Relaxed structures: AuCuSn8

Films of AuCuSn8 with (010) faces were cut to different thicknesses. Each has the bulk's composition, and bare surfaces. Indices refer to the conventional cell of the ordered crystal (C222). The in-plane lattice was held at the bulk's, and all atoms relaxed.

The (010) surface of AuCuSn8 (C222), 6.1 Å film, relaxed in PBE:
10
Lattice="6.5337 0 0 0 6.6549 0 0 0 16.1802" pbc="T T F"
Sn 0.986 1.15 6.714
Sn 4.384 2.306 6.716
Sn 2.149 4.348 6.716
Sn 5.547 5.505 6.714
Au 3.267 0 8.09
Cu 0 3.327 8.09
Sn 5.547 1.15 9.466
Sn 2.149 2.306 9.465
Sn 4.384 4.348 9.465
Sn 0.986 5.505 9.466

The (010) surface of AuCuSn8 (C222), 12.2 Å film, relaxed in PBE:
20
Lattice="6.5337 0 0 0 6.6549 0 0 0 22.2804" pbc="T T F"
Sn 1 1.2 6.815
Sn 4.432 2.302 6.799
Sn 2.101 4.353 6.799
Sn 5.533 5.455 6.815
Au 3.267 0 8.231
Cu 0 3.327 8.381
Sn 5.498 1.122 9.657
Sn 2.155 2.284 9.688
Sn 4.378 4.371 9.688
Sn 1.035 5.533 9.657
Sn 2.155 1.043 12.593
Sn 5.498 2.205 12.623
Sn 1.035 4.45 12.623
Sn 4.378 5.611 12.593
Cu 0 0 13.899
Au 3.267 3.327 14.05
Sn 4.432 1.025 15.482
Sn 1 2.128 15.466
Sn 5.533 4.527 15.466
Sn 2.101 5.629 15.482

The (010) surface of AuCuSn8 (C222), 18.3 Å film, relaxed in PBE:
30
Lattice="6.5337 0 0 0 6.6549 0 0 0 28.3805" pbc="T T F"
Sn 0.997 1.193 6.937
Sn 4.424 2.302 6.93
Sn 2.11 4.353 6.93
Sn 5.537 5.461 6.937
Au 3.267 0 8.358
Cu 0 3.327 8.49
Sn 5.502 1.117 9.788
Sn 2.154 2.294 9.804
Sn 4.38 4.361 9.804
Sn 1.031 5.538 9.788
Sn 2.13 1.049 12.698
Sn 4.404 5.606 12.698
Sn 5.498 2.174 12.75
Sn 1.035 4.481 12.75
Cu 0 0 14.19
Au 3.267 3.327 14.19
Sn 1.035 2.174 15.63
Sn 5.498 4.481 15.63
Sn 4.404 1.049 15.683
Sn 2.13 5.606 15.683
Sn 1.031 1.117 18.592
Sn 4.38 2.294 18.577
Sn 2.154 4.361 18.577
Sn 5.502 5.538 18.592
Cu 0 3.327 19.891
Au 3.267 0 20.023
Sn 5.537 1.193 21.444
Sn 0.997 5.461 21.444
Sn 2.11 2.302 21.45
Sn 4.424 4.353 21.45
